Relaxed structures from a DFT study of As on Si's site in Si2CN4 (Aea2)

They can include metastable forms and reference structures, such as a clean host or a free molecule. Learned potentials proposed many of the starting structures, and made any amorphous part.

A periodic cell (AsC24N96Si47, charge -1), relaxed in r2SCAN:
168
Lattice="0 -13.9259 0 0 0 -14.5487 10.9346 -6.963 -7.2743" pbc="T T T"
N 10.788 -8.146 -21.577
N 10.259 -17.159 -21.069
C 10.902 -7.232 -20.724
Si 7.667 -18.116 -19.399
Si 10.431 -16.81 -19.407
Si 8.747 -9.812 -19.412
C 10.932 -13.969 -19.161
C 8.154 -7.008 -19.154
N 10.742 -15.158 -19.147
N 8.357 -8.196 -19.131
N 7.894 -5.832 -19.108
N 8.91 -17.177 -18.652
N 7.525 -10.774 -18.652
N 10.259 -10.178 -18.657
Si 8.745 -16.774 -16.992
Si 7.685 -11.124 -16.977
Si 4.956 -9.776 -16.969
Si 10.416 -9.782 -16.991
Si 5.995 -4.133 -16.977
N 8.356 -15.145 -16.753
C 8.205 -13.949 -16.762
N 8.051 -12.753 -16.711
N 10.78 -8.156 -16.735
N 5.321 -8.148 -16.696
C 5.46 -6.951 -16.733
N 5.594 -5.752 -16.706
N 7.517 -17.723 -16.231
N 10.259 -17.105 -16.228
N 6.174 -10.751 -16.227
N 3.454 -10.165 -16.228
N 8.905 -10.156 -16.231
N 4.791 -3.15 -16.227
Si 7.672 -18.073 -14.556
Si 10.405 -16.738 -14.559
As 0.443 -11.512 -14.607
Si 6.002 -11.105 -14.55
Si 8.737 -9.784 -14.56
Si 2.204 -4.165 -14.562
Si 4.933 -16.746 -14.544
Si 3.227 -9.838 -14.548
C 2.714 -7.006 -14.354
N 2.614 -5.801 -14.361
N 5.286 -15.119 -14.261
N 10.744 -15.101 -14.295
C 5.464 -13.927 -14.305
C 10.922 -13.909 -14.315
N 5.645 -12.736 -14.289
N 2.818 -8.208 -14.297
N 8.344 -8.163 -14.302
C 8.191 -6.968 -14.325
N 8.033 -5.774 -14.288
N 6.162 -17.707 -13.801
N 8.893 -17.112 -13.813
N 2.068 -10.874 -13.795
N 7.522 -10.749 -13.801
N 4.775 -10.142 -13.81
N 10.253 -10.12 -13.799
N 0.689 -3.838 -13.812
N 3.426 -3.207 -13.797
N 0.082 -13.24 -12.737
Si 8.723 -16.727 -12.145
Si 2.228 -11.168 -12.106
Si 7.685 -11.089 -12.119
Si 4.936 -9.781 -12.135
Si 10.406 -9.743 -12.123
Si 0.539 -4.187 -12.138
Si 6.001 -4.139 -12.125
Si 3.258 -2.822 -12.128
N 8.261 -15.112 -11.955
C 10.915 -20.837 -11.894
N 2.877 -15.126 -11.873
C 8.179 -13.91 -11.918
N 5.335 -8.155 -11.885
N 10.771 -8.109 -11.885
C 5.48 -6.96 -11.901
N 5.626 -5.763 -11.859
C 2.804 -13.922 -11.817
N 8.087 -12.708 -11.829
N 0.18 -5.812 -11.836
N 2.784 -12.72 -11.688
N 7.52 -17.707 -11.38
N 10.246 -17.032 -11.398
N 6.161 -10.748 -11.382
N 3.424 -10.114 -11.388
N 8.895 -10.109 -11.374
N 2.052 -3.806 -11.378
N 4.782 -3.173 -11.377
N 0.74 -10.732 -11.343
Si 7.677 -18.067 -9.702
Si 4.937 -16.738 -9.703
Si 10.388 -16.669 -9.71
Si 0.555 -11.115 -9.691
Si 6.013 -11.104 -9.705
Si 3.275 -9.779 -9.711
Si 8.739 -9.77 -9.688
Si 2.207 -4.145 -9.701
N 10.535 -14.999 -9.509
C 0.014 -13.924 -9.468
C 5.469 -13.918 -9.466
C 10.861 -13.842 -9.482
C 8.169 -6.965 -9.464
N 5.296 -15.111 -9.441
N 0.183 -12.734 -9.377
N 5.643 -12.727 -9.426
N 2.91 -8.152 -9.42
N 8.29 -8.162 -9.444
C 2.747 -6.959 -9.447
N 2.586 -5.764 -9.404
N 8.023 -5.768 -9.437
N 6.159 -17.702 -8.956
N 7.529 -10.762 -8.953
N 4.796 -10.132 -8.961
N 3.423 -3.172 -8.952
N 8.902 -17.128 -8.946
N 2.068 -10.743 -8.94
N 10.252 -10.1 -8.945
N 0.697 -3.778 -8.947
Si 8.757 -16.785 -7.263
Si 2.217 -11.09 -7.268
Si 7.684 -11.138 -7.278
Si 4.959 -9.78 -7.287
Si 10.425 -9.737 -7.255
Si 0.536 -4.128 -7.271
Si 6 -4.142 -7.282
Si 3.271 -2.806 -7.278
C 5.468 -6.96 -7.055
N 8.371 -15.161 -6.989
N 2.899 -15.106 -7.015
C 8.196 -13.969 -7.039
C 2.741 -13.91 -7.028
N 8.005 -12.778 -7.029
N 2.584 -12.716 -6.977
N 5.34 -8.157 -7.014
N 0.159 -5.753 -6.999
N 5.586 -5.761 -7.037
N 7.516 -17.746 -6.527
N 6.164 -10.758 -6.533
N 0.701 -10.717 -6.529
N 8.902 -10.192 -6.527
N 3.442 -10.12 -6.532
N 2.052 -3.77 -6.522
N 4.787 -3.166 -6.53
Si 4.949 -16.73 -4.856
Si 0.53 -11.058 -4.851
Si 6.007 -11.098 -4.853
Si 3.289 -9.753 -4.86
Si 2.206 -4.11 -4.84
N 5.325 -15.105 -4.611
C 5.463 -13.909 -4.62
N 0.117 -12.676 -4.578
N 5.598 -12.712 -4.569
N 2.916 -8.125 -4.593
C 2.743 -6.932 -4.613
N 2.568 -5.74 -4.576
N 6.16 -17.693 -4.101
N 2.07 -10.732 -4.137
N 4.803 -10.109 -4.106
N 0.697 -3.733 -4.095
N 3.433 -3.146 -4.101
Si 2.189 -11.045 -2.451
Si 0.542 -4.084 -2.413
Si 3.278 -2.768 -2.424
N 2.962 -15.051 -2.196
C 2.688 -13.876 -2.192
N 2.416 -12.701 -2.138
N 0.234 -5.716 -2.131
N 0.739 -10.549 -1.727
N 2.06 -3.726 -1.675

A periodic cell (AsC24N96Si47, charge -3), relaxed in r2SCAN:
168
Lattice="0 -13.9259 0 0 0 -14.5487 10.9346 -6.963 -7.2743" pbc="T T T"
N 10.782 -8.098 -21.675
N 10.148 -16.644 -21.028
C 10.872 -7.46 -20.566
Si 7.68 -18.092 -19.396
Si 10.359 -16.65 -19.415
Si 8.727 -9.78 -19.413
C 8.111 -7.005 -19.151
N 8.19 -8.211 -19.103
N 7.929 -5.816 -19.125
C 10.905 -13.891 -18.955
N 10.681 -15.06 -18.764
N 7.55 -10.813 -18.662
N 10.246 -10.107 -18.652
N 6.149 -17.741 -18.632
N 8.873 -17.153 -18.599
Si 8.714 -16.792 -16.951
Si 7.71 -11.151 -16.986
Si 4.961 -9.855 -16.992
Si 10.405 -9.734 -16.984
Si 5.994 -4.199 -16.964
N 5.361 -8.222 -16.754
C 5.488 -7.025 -16.757
C 8.197 -13.976 -16.704
N 8.113 -12.771 -16.7
N 10.743 -8.12 -16.651
N 5.614 -5.825 -16.699
N 8.272 -15.178 -16.636
N 7.501 -17.769 -16.195
N 10.234 -17.113 -16.202
N 6.198 -10.801 -16.235
N 3.474 -10.224 -16.244
N 8.902 -10.153 -16.228
N 4.774 -3.237 -16.214
As 1.097 -11.999 -14.913
Si 4.923 -16.758 -14.553
Si 6.021 -11.117 -14.553
Si 3.294 -9.817 -14.584
Si 8.746 -9.797 -14.555
Si 7.653 -18.088 -14.517
Si 10.394 -16.758 -14.536
Si 2.194 -4.157 -14.53
N 2.986 -8.152 -14.379
N 5.331 -15.133 -14.324
N 10.729 -15.112 -14.28
C 5.478 -13.936 -14.324
C 10.913 -13.922 -14.329
N 5.644 -12.743 -14.263
N 8.349 -8.176 -14.284
C 2.793 -6.965 -14.344
C 8.181 -6.982 -14.282
N 2.629 -5.768 -14.255
N 8.004 -5.792 -14.214
N 6.138 -17.714 -13.778
N 8.878 -17.119 -13.784
N 7.545 -10.78 -13.804
N 2.122 -10.74 -13.803
N 4.845 -10.104 -13.82
N 10.261 -10.135 -13.8
N 0.678 -3.81 -13.8
N 3.41 -3.156 -13.794
N 0.017 -13.786 -12.296
Si 2.169 -11.051 -12.153
Si 8.735 -16.753 -12.104
Si 7.686 -11.104 -12.12
Si 4.94 -9.769 -12.14
Si 10.423 -9.775 -12.12
Si 0.527 -4.127 -12.123
Si 5.983 -4.13 -12.1
Si 3.259 -2.743 -12.127
N 8.321 -15.121 -11.894
N 2.975 -15.036 -11.865
C 8.192 -13.924 -11.884
C 2.783 -13.84 -11.858
N 10.813 -8.154 -11.87
N 5.361 -8.149 -11.857
C 5.476 -6.95 -11.873
N 8.06 -12.726 -11.821
N 2.688 -12.641 -11.775
N 5.596 -5.751 -11.825
N 0.199 -5.742 -11.788
N 7.5 -17.704 -11.359
N 10.242 -17.086 -11.369
N 0.679 -10.67 -11.379
N 6.163 -10.741 -11.387
N 3.418 -10.07 -11.39
N 8.901 -10.128 -11.384
N 2.041 -3.712 -11.374
N 4.769 -3.152 -11.366
Si 7.67 -18.051 -9.674
Si 4.928 -16.722 -9.691
Si 0.532 -11.077 -9.728
Si 6.012 -11.086 -9.708
Si 8.754 -9.77 -9.701
Si 3.273 -9.749 -9.713
Si 2.199 -4.102 -9.712
Si 10.413 -16.805 -9.644
C 10.933 -13.959 -9.453
C 0.007 -13.891 -9.457
C 5.46 -13.901 -9.462
N 8.343 -8.15 -9.488
C 8.177 -6.957 -9.478
C 2.755 -6.924 -9.465
N 2.574 -5.731 -9.463
N 5.26 -15.088 -9.446
N 10.777 -15.149 -9.435
N 0.207 -12.705 -9.382
N 5.655 -12.713 -9.42
N 2.947 -8.112 -9.399
N 7.975 -5.771 -9.437
N 2.045 -10.698 -8.955
N 7.525 -10.733 -8.965
N 4.791 -10.123 -8.964
N 10.253 -10.143 -8.955
N 0.69 -3.75 -8.954
N 6.142 -17.683 -8.941
N 8.878 -17.111 -8.935
N 3.416 -3.154 -8.938
Si 8.714 -16.659 -7.251
N 7.889 -15.122 -7.311
Si 2.202 -11.079 -7.283
Si 7.708 -11.112 -7.289
Si 4.958 -9.78 -7.284
Si 10.43 -9.705 -7.279
Si 0.537 -4.135 -7.286
Si 6.006 -4.128 -7.262
Si 3.261 -2.808 -7.259
C 7.995 -13.929 -7.185
N 2.573 -12.719 -7.052
C 5.464 -6.955 -7.058
N 2.875 -15.111 -6.983
C 2.724 -13.913 -7.044
N 8.085 -12.728 -7.02
N 5.337 -8.154 -7.016
N 0.157 -5.765 -7.046
N 5.579 -5.756 -7.048
N 7.508 -17.717 -6.512
N 0.697 -10.725 -6.511
N 6.181 -10.749 -6.549
N 3.446 -10.139 -6.54
N 8.903 -10.146 -6.53
N 2.048 -3.794 -6.521
N 4.772 -3.173 -6.514
Si 6.042 -11.148 -4.881
Si 4.934 -16.777 -4.83
Si 0.56 -11.074 -4.813
Si 3.294 -9.834 -4.845
Si 2.195 -4.176 -4.845
N 5.722 -12.792 -4.693
C 5.496 -13.97 -4.644
C 0.014 -13.914 -4.629
N 0.143 -12.718 -4.623
N 2.998 -8.177 -4.594
C 2.769 -6.996 -4.628
N 2.549 -5.808 -4.611
N 5.269 -15.149 -4.528
N 2.082 -10.762 -4.121
N 4.822 -10.206 -4.122
N 0.685 -3.807 -4.096
N 3.42 -3.23 -4.092
N 3.055 -12.843 -2.846
C 2.999 -14.003 -2.525
Si 2.272 -11.32 -2.397
Si 0.521 -4.17 -2.409
Si 3.258 -2.854 -2.415
N 0.15 -5.794 -2.157
N 2.92 -15.159 -2.147
N 0.713 -10.857 -1.863
N 2.043 -3.819 -1.667

A periodic cell (AsC24N96Si47, charge -2, atomic moments summing to 0.5 μB), relaxed in r2SCAN:
168
Lattice="0 -13.9259 0 0 0 -14.5487 10.9346 -6.963 -7.2743" pbc="T T T"
N 10.799 -8.146 -21.673
N 10.186 -16.691 -21.025
C 10.911 -7.412 -20.641
Si 7.678 -18.075 -19.386
Si 10.373 -16.66 -19.395
Si 8.727 -9.775 -19.418
C 8.13 -6.982 -19.152
N 8.256 -8.184 -19.124
N 7.924 -5.797 -19.107
C 10.911 -13.905 -18.949
N 10.688 -15.076 -18.765
N 7.527 -10.776 -18.662
N 10.241 -10.121 -18.656
N 6.149 -17.703 -18.63
N 8.879 -17.137 -18.599
Si 7.686 -11.126 -16.989
Si 4.943 -9.805 -16.978
Si 10.397 -9.741 -16.987
Si 5.999 -4.162 -16.962
Si 8.719 -16.763 -16.95
C 10.928 -20.853 -16.739
C 8.183 -13.952 -16.709
N 8.079 -12.75 -16.729
N 5.313 -8.18 -16.699
N 10.724 -8.118 -16.696
C 5.466 -6.985 -16.734
N 5.614 -5.789 -16.704
N 8.283 -15.152 -16.624
N 7.506 -17.74 -16.194
N 10.237 -17.102 -16.205
N 6.168 -10.774 -16.239
N 3.435 -10.19 -16.244
N 8.891 -10.147 -16.229
N 4.775 -3.206 -16.211
As 0.657 -11.866 -14.684
Si 5.998 -11.122 -14.561
Si 3.224 -9.866 -14.56
Si 8.73 -9.79 -14.555
Si 7.667 -18.077 -14.52
Si 4.923 -16.769 -14.538
Si 10.399 -16.743 -14.542
Si 2.191 -4.2 -14.53
N 5.298 -15.14 -14.275
N 10.761 -15.108 -14.277
C 5.464 -13.947 -14.316
C 10.933 -13.916 -14.323
N 5.641 -12.754 -14.299
N 2.846 -8.228 -14.297
N 8.347 -8.168 -14.275
C 2.716 -7.029 -14.312
C 8.194 -6.972 -14.289
N 2.601 -5.825 -14.271
N 8.038 -5.778 -14.237
N 6.152 -17.719 -13.776
N 8.89 -17.106 -13.777
N 2.094 -10.895 -13.804
N 7.515 -10.762 -13.807
N 4.787 -10.144 -13.827
N 10.242 -10.144 -13.796
N 0.675 -3.845 -13.798
N 3.412 -3.208 -13.792
N 0.082 -13.601 -12.469
Si 4.925 -9.784 -12.15
Si 8.757 -16.754 -12.092
Si 2.183 -11.122 -12.115
Si 7.669 -11.108 -12.127
Si 10.408 -9.792 -12.117
Si 0.525 -4.145 -12.117
Si 6.002 -4.141 -12.098
Si 3.263 -2.784 -12.128
N 2.959 -15.075 -11.887
C 8.215 -13.928 -11.878
N 8.047 -12.733 -11.857
N 5.345 -8.162 -11.893
N 10.808 -8.172 -11.862
C 5.487 -6.965 -11.893
N 8.385 -15.12 -11.845
C 2.804 -13.878 -11.816
N 0.205 -5.758 -11.774
N 5.636 -5.77 -11.835
N 2.735 -12.68 -11.671
N 7.517 -17.701 -11.353
N 10.266 -17.125 -11.357
N 6.146 -10.757 -11.393
N 0.685 -10.69 -11.374
N 3.405 -10.081 -11.403
N 8.888 -10.142 -11.381
N 2.038 -3.731 -11.368
N 4.775 -3.179 -11.364
Si 7.691 -18.063 -9.67
Si 4.939 -16.733 -9.694
Si 0.527 -11.081 -9.72
Si 6.005 -11.096 -9.712
Si 3.265 -9.751 -9.726
Si 8.749 -9.789 -9.696
Si 2.198 -4.109 -9.704
Si 10.461 -16.84 -9.642
N 5.253 -15.093 -9.464
C 5.457 -13.907 -9.466
N 8.358 -8.165 -9.467
C 8.19 -6.973 -9.471
C 2.745 -6.929 -9.464
N 10.879 -15.202 -9.425
N 0.197 -12.706 -9.377
N 5.659 -12.72 -9.412
N 2.933 -8.118 -9.424
N 7.997 -5.783 -9.438
N 2.565 -5.737 -9.436
N 2.044 -10.7 -8.961
N 7.513 -10.738 -8.958
N 10.247 -10.186 -8.952
N 4.785 -10.125 -8.978
N 0.688 -3.742 -8.951
N 6.167 -17.678 -8.936
N 8.93 -17.149 -8.924
N 3.426 -3.166 -8.938
Si 8.738 -16.667 -7.251
N 7.963 -15.122 -7.323
Si 2.209 -11.078 -7.297
Si 7.686 -11.113 -7.281
Si 4.954 -9.765 -7.303
Si 10.428 -9.748 -7.278
Si 0.531 -4.125 -7.283
Si 6.018 -4.115 -7.257
Si 3.269 -2.802 -7.265
C 8.013 -13.929 -7.177
C 2.746 -13.902 -7.055
C 5.474 -6.943 -7.066
N 2.893 -15.099 -7.012
N 2.602 -12.705 -7.037
N 8.04 -12.73 -6.99
N 5.33 -8.14 -7.039
N 0.171 -5.759 -7.036
N 5.609 -5.746 -7.038
N 3.439 -10.113 -6.557
N 7.521 -17.702 -6.505
N 0.698 -10.733 -6.532
N 6.158 -10.738 -6.543
N 8.894 -10.155 -6.532
N 2.04 -3.764 -6.52
N 4.777 -3.166 -6.508
Si 0.55 -11.103 -4.856
Si 6.015 -11.106 -4.868
Si 3.294 -9.773 -4.88
Si 4.932 -16.746 -4.828
Si 2.198 -4.14 -4.846
N 5.276 -15.112 -4.574
C 0.032 -13.939 -4.634
C 5.456 -13.92 -4.623
N 0.195 -12.745 -4.634
N 5.626 -12.728 -4.601
N 2.93 -8.147 -4.607
C 2.76 -6.956 -4.638
N 2.594 -5.763 -4.613
N 2.086 -10.747 -4.166
N 4.802 -10.133 -4.117
N 0.679 -3.817 -4.096
N 3.412 -3.181 -4.087
Si 2.268 -11.173 -2.507
N 2.811 -12.78 -2.435
Si 0.52 -4.201 -2.414
Si 3.249 -2.86 -2.4
C 2.829 -13.975 -2.289
C 0.047 -7.04 -2.188
N 0.151 -5.834 -2.187
N 2.874 -15.169 -2.107
N 0.753 -10.918 -1.795
N 2.046 -3.854 -1.669

A periodic cell (AsC24N96Si47, atomic moments summing to 0.7 μB), relaxed in r2SCAN:
168
Lattice="0 -13.9259 0 0 0 -14.5487 10.9346 -6.963 -7.2743" pbc="T T T"
N 10.794 -8.19 -21.56
N 10.244 -17.117 -21.061
C 10.926 -7.099 -21.054
Si 7.656 -18.083 -19.401
Si 10.41 -16.774 -19.38
Si 8.735 -9.792 -19.408
C 10.926 -13.948 -19.16
N 8.396 -8.16 -19.15
C 8.179 -6.975 -19.163
N 10.763 -15.142 -19.136
N 7.951 -5.793 -19.117
N 7.51 -10.745 -18.655
N 10.249 -10.156 -18.66
N 8.888 -17.134 -18.647
Si 8.727 -16.75 -16.979
Si 7.672 -11.105 -16.98
Si 4.942 -9.773 -16.979
Si 10.405 -9.779 -16.987
Si 5.987 -4.133 -16.98
C 8.196 -13.927 -16.755
C 10.93 -20.884 -16.74
N 8.351 -15.122 -16.731
N 8.04 -12.732 -16.721
N 10.777 -8.154 -16.732
N 5.292 -8.145 -16.698
C 5.45 -6.95 -16.735
N 5.602 -5.755 -16.709
N 7.504 -17.711 -16.231
N 10.243 -17.097 -16.228
N 6.16 -10.739 -16.23
N 3.437 -10.169 -16.234
N 8.891 -10.136 -16.235
N 4.775 -3.16 -16.227
Si 7.661 -18.063 -14.556
Si 10.396 -16.732 -14.555
As 0.454 -11.387 -14.551
Si 5.987 -11.098 -14.555
Si 3.23 -9.821 -14.56
Si 8.727 -9.772 -14.561
Si 2.197 -4.17 -14.562
Si 4.924 -16.739 -14.548
N 5.268 -15.109 -14.27
N 10.756 -15.104 -14.29
C 5.443 -13.917 -14.313
C 10.918 -13.91 -14.315
N 5.615 -12.724 -14.296
N 2.789 -8.209 -14.299
N 8.347 -8.15 -14.299
C 2.68 -7.007 -14.343
C 8.19 -6.955 -14.321
N 2.564 -5.806 -14.33
N 8.033 -5.761 -14.283
N 6.15 -17.699 -13.803
N 8.88 -17.096 -13.812
N 2.056 -10.852 -13.786
N 7.501 -10.729 -13.807
N 4.757 -10.138 -13.808
N 10.242 -10.121 -13.808
N 0.674 -3.837 -13.811
N 3.413 -3.204 -13.805
N 0.135 -12.952 -13.285
Si 8.717 -16.724 -12.141
Si 2.218 -11.152 -12.086
Si 7.664 -11.088 -12.131
Si 4.92 -9.767 -12.134
Si 10.395 -9.753 -12.134
Si 0.53 -4.17 -12.128
Si 5.99 -4.13 -12.127
Si 3.249 -2.824 -12.134
C 10.906 -20.853 -11.894
N 2.83 -15.127 -11.905
N 8.317 -15.106 -11.882
C 8.178 -13.909 -11.902
N 8.034 -12.713 -11.863
N 5.305 -8.142 -11.887
N 10.747 -8.122 -11.874
C 5.46 -6.947 -11.902
N 5.614 -5.752 -11.857
C 2.765 -13.926 -11.834
N 0.151 -5.791 -11.848
N 2.711 -12.725 -11.701
N 7.51 -17.7 -11.383
N 10.239 -17.056 -11.398
N 0.707 -10.746 -11.355
N 6.148 -10.728 -11.386
N 3.407 -10.108 -11.383
N 8.884 -10.123 -11.382
N 2.042 -3.8 -11.379
N 4.771 -3.158 -11.383
Si 7.663 -18.062 -9.708
Si 4.929 -16.727 -9.707
Si 10.382 -16.689 -9.723
Si 0.534 -11.107 -9.687
Si 5.995 -11.093 -9.711
Si 3.26 -9.766 -9.703
Si 8.722 -9.768 -9.705
Si 2.199 -4.139 -9.699
N 10.655 -15.05 -9.461
C 5.463 -13.909 -9.469
C 10.874 -13.868 -9.48
C 8.178 -6.955 -9.466
N 5.298 -15.103 -9.441
N 0.149 -12.727 -9.408
N 5.63 -12.717 -9.435
N 8.316 -8.151 -9.443
N 2.882 -8.147 -9.415
C 2.729 -6.952 -9.446
N 2.576 -5.757 -9.411
N 8.037 -5.758 -9.429
N 6.151 -17.693 -8.957
N 8.893 -17.11 -8.95
N 7.514 -10.75 -8.961
N 4.781 -10.123 -8.962
N 10.242 -10.11 -8.959
N 0.682 -3.784 -8.955
N 3.416 -3.164 -8.958
N 2.049 -10.739 -8.946
Si 8.73 -16.754 -7.275
Si 2.204 -11.092 -7.272
Si 7.66 -11.117 -7.286
Si 4.939 -9.769 -7.287
Si 10.4 -9.805 -7.275
Si 0.527 -4.131 -7.277
Si 5.989 -4.134 -7.282
Si 3.261 -2.8 -7.283
N 2.883 -15.105 -7.007
N 8.38 -15.13 -6.993
C 2.727 -13.91 -7.03
C 8.205 -13.937 -7.039
N 2.571 -12.715 -6.99
N 8.027 -12.746 -7.023
N 5.324 -8.149 -7.01
C 5.464 -6.952 -7.047
N 0.144 -5.753 -7.003
N 5.604 -5.755 -7.023
N 7.509 -17.72 -6.531
N 0.683 -10.732 -6.533
N 6.15 -10.745 -6.536
N 8.886 -10.17 -6.53
N 3.423 -10.115 -6.537
N 2.044 -3.769 -6.532
N 4.775 -3.161 -6.531
Si 4.933 -16.727 -4.856
Si 0.524 -11.078 -4.856
Si 5.994 -11.092 -4.858
Si 3.269 -9.757 -4.864
Si 2.197 -4.122 -4.855
N 5.299 -15.1 -4.594
C 5.453 -13.905 -4.615
N 0.125 -12.695 -4.58
N 5.605 -12.71 -4.574
N 2.876 -8.139 -4.583
C 2.716 -6.944 -4.613
N 2.551 -5.75 -4.581
N 6.149 -17.69 -4.104
N 2.06 -10.747 -4.13
N 4.783 -10.115 -4.111
N 0.687 -3.746 -4.11
N 3.419 -3.16 -4.104
Si 2.203 -11.088 -2.456
Si 0.527 -4.103 -2.437
Si 3.264 -2.799 -2.429
N 2.901 -15.093 -2.18
C 2.671 -13.911 -2.176
N 0.141 -5.719 -2.164
N 2.429 -12.729 -2.107
N 0.729 -10.603 -1.734
N 2.042 -3.763 -1.681

A periodic cell (AsC12N48Si23, charge -1), relaxed in r2SCAN:
84
Lattice="10.9346 0 0 5.4673 -6.963 -7.2743 5.4673 6.963 -7.2743" pbc="T T T"
C 16.367 0.037 -14.343
N 19.274 -1.163 -11.869
N 13.848 -1.147 -11.858
C 19.129 0.032 -11.926
N 18.985 1.228 -11.919
C 13.64 0.043 -11.838
N 13.447 1.231 -11.739
Si 7.709 -4.224 -9.78
Si 13.128 -4.112 -9.692
Si 15.91 -2.922 -9.664
Si 10.362 -2.801 -9.709
Si 16.895 2.745 -9.714
Si 11.409 2.857 -9.725
Si 8.659 4.136 -9.685
Si 14.183 4.16 -9.707
N 10.648 -1.155 -9.466
C 16.468 -0.105 -9.472
C 10.869 0.03 -9.482
N 16.559 1.101 -9.479
N 16.387 -1.307 -9.416
N 11.083 1.217 -9.442
N 17.109 -4.002 -9.022
N 11.611 -3.724 -8.955
N 8.857 -3.222 -8.962
N 12.921 3.242 -8.973
N 15.674 3.702 -8.96
N 14.379 -3.207 -8.929
N 7.466 3.127 -8.943
N 10.182 3.787 -8.948
N 6.854 -6.384 -7.427
Si 11.449 -4.098 -7.281
Si 8.66 -2.864 -7.292
Si 14.158 -2.685 -7.277
N 13.423 -1.137 -7.35
Si 7.645 2.786 -7.261
Si 13.088 2.868 -7.298
Si 15.854 4.106 -7.289
Si 10.346 4.178 -7.285
As 5.895 -4.608 -7.249
C 13.461 0.058 -7.2
C 6.123 6.595 -7.238
N 11.101 -5.738 -7.043
N 8.289 -1.226 -7.046
C 8.184 -0.027 -7.048
N 8.094 1.178 -6.993
N 13.477 1.255 -7.014
N 5.315 5.708 -6.98
N 10.71 5.808 -7.039
N 14.32 3.816 -6.553
N 7.476 -3.834 -6.524
N 12.953 -3.718 -6.53
N 10.197 -3.17 -6.536
N 15.633 -2.724 -6.499
N 6.118 3.106 -6.53
N 11.577 3.226 -6.541
N 8.84 3.805 -6.521
Si 13.109 -4.108 -4.869
Si 10.363 -2.819 -4.858
Si 11.442 2.836 -4.871
Si 14.181 4.18 -4.88
Si 7.597 -4.116 -4.843
Si 4.856 -2.68 -4.844
Si 5.984 2.83 -4.84
Si 8.717 4.179 -4.838
N 10.782 -1.199 -4.594
C 10.938 -0.003 -4.648
N 11.096 1.192 -4.648
N 5.663 1.212 -4.536
C 5.441 0.036 -4.406
N 5.231 -1.136 -4.203
N 11.57 -3.818 -4.114
N 6.069 -3.74 -4.13
N 3.357 -3.15 -4.078
N 8.834 -3.138 -4.116
N 7.489 3.232 -4.09
N 12.955 3.222 -4.146
N 4.752 3.801 -4.114
N 10.221 3.769 -4.091
N 2.85 1.158 -2.554
C 2.808 -0.029 -2.333
C 8.209 0.02 -2.188
N 7.974 1.203 -2.19
N 2.784 -1.216 -2.106
N 8.449 -1.161 -2.133

A periodic cell (AsC12N48Si23, charge -1), relaxed in r2SCAN:
84
Lattice="10.9346 0 0 5.4673 -6.963 -7.2743 5.4673 6.963 -7.2743" pbc="T T T"
C 16.372 0.01 -14.34
C 10.915 -0.249 -13.482
N 10.993 0.758 -12.833
N 13.729 -1.186 -11.954
N 19.337 -1.197 -11.9
C 13.699 0.015 -11.852
C 19.104 -0.014 -11.908
N 18.825 1.158 -11.852
N 13.701 1.215 -11.685
Si 7.658 -4.092 -9.757
Si 13.162 -4.145 -9.725
Si 10.425 -2.819 -9.737
Si 15.871 -2.734 -9.743
Si 11.485 2.821 -9.707
Si 16.949 2.885 -9.719
Si 8.761 4.175 -9.738
Si 14.206 4.152 -9.718
N 10.769 -1.183 -9.495
N 16.024 -1.064 -9.546
C 10.924 0.014 -9.501
C 16.339 0.095 -9.503
N 11.068 1.208 -9.418
N 16.636 1.259 -9.4
N 11.648 -3.77 -8.977
N 17.151 -3.579 -9.031
N 8.925 -3.213 -8.984
N 14.38 -3.185 -8.974
N 13.011 3.148 -8.966
N 7.532 3.239 -8.973
N 10.27 3.815 -8.974
N 15.726 3.831 -8.97
As 5.914 -4.556 -7.36
Si 11.464 -4.132 -7.304
Si 8.692 -2.878 -7.305
Si 14.228 -2.851 -7.292
Si 7.68 2.787 -7.316
Si 13.147 2.797 -7.291
Si 10.407 4.147 -7.295
Si 15.912 4.173 -7.276
N 11.06 -5.758 -7.078
N 8.247 -1.256 -7.051
C 8.18 -0.051 -7.115
N 8.116 1.156 -7.127
N 13.872 -1.22 -7.006
C 13.671 -0.031 -7.041
N 13.46 1.156 -7.012
N 5.395 5.738 -7.005
N 10.741 5.78 -6.997
N 10.24 -3.163 -6.56
N 6.159 3.086 -6.559
N 11.63 3.187 -6.55
N 14.382 3.742 -6.56
N 8.893 3.758 -6.558
N 7.542 -3.921 -6.545
N 12.983 -3.803 -6.548
N 15.728 -3.239 -6.55
Si 7.694 -4.194 -4.851
Si 13.132 -4.157 -4.865
Si 4.969 -2.881 -4.89
Si 10.395 -2.783 -4.885
Si 6.023 2.772 -4.874
Si 11.463 2.862 -4.868
Si 14.235 4.14 -4.901
Si 8.72 4.165 -4.895
N 5.283 -1.226 -4.668
N 10.766 -1.146 -4.667
C 5.484 -0.041 -4.633
C 10.907 0.051 -4.65
N 11.041 1.248 -4.577
N 5.68 1.149 -4.537
N 13.009 3.179 -4.167
N 10.25 3.866 -4.152
N 6.207 -3.756 -4.085
N 11.628 -3.725 -4.124
N 3.451 -3.227 -4.121
N 8.888 -3.142 -4.131
N 7.538 3.162 -4.13
N 4.805 3.756 -4.135
N 2.967 -1.138 -2.27
N 8.277 -1.205 -2.169
C 2.696 0.037 -2.242
C 8.185 -0.004 -2.195
N 2.424 1.213 -2.167
N 8.077 1.198 -2.162
